Computed properties of Li2NiCuO4 (I-4m2)

Li2NiCuO4 was derived from Li2FeCuO4 (I-4m2) by replacing Fe by Ni.

Method
VASP relaxed the cell in PBEsol, with PBE PAW potentials (Li_sv, O, Ni, Cu), a 520 eV cutoff, Gaussian smearing of 0.1 eV. A copy was also relaxed with the machine-learned potential PET-OMat-S.

Computing times, on virtual CPUs of a shared server
Method | k-points | One run
PBEsol (VASP) | 12×12×12 | 88 s on 2 CPUs
r2SCAN (VASP) | 12×12×12 | 6.1 min on 4 CPUs
PET-OMat-S | n/a | under 1 s on 1 CPU
One run is the wall time to compute the 8-atom cell from scratch, at fixed geometry with those k-points, plus any analysis of its bands, orbitals and charges, which differs between methods.

The density of states is a broadened average over interpolated bands, and can be 20% or more from the value at the Fermi level itself. The properties listed below are for a state with no moment on Ni.

Structure
The crystal is tetragonal (I-4m2). Its primitive cell in POSCAR format:
Li2NiCuO4
1.0
4.1312 0 2.8204
4.1312 0 -2.8204
-4.1312 2.8204 0
Li O Ni Cu
2 4 1 1
Direct
0.75 0.25 0.5
0 0 0
0.0185 0.5185 0.5
0.4815 0.9815 0.5
0.7253 0.7253 0
0.2747 0.2747 0
0.5 0.5 0
0.25 0.75 0.5

Stability
At 0 K, PET-OMat-S finds it unstable, with imaginary vibration in a supercell of 64 atoms (down to 196i cm⁻¹).

Properties
Method | Formation energy (eV/atom) | Volume per atom (Å³) | Bulk modulus (GPa) | Density of states at E_F (states/eV per atom)
PBEsol | −1.265 | 8.22 | n/a | 0.33
PET-OMat-S | n/a | 8.66 | 121 | n/a

It has no band gap in PBEsol, and the states at the Fermi level are mainly O p, Cu d and Ni d.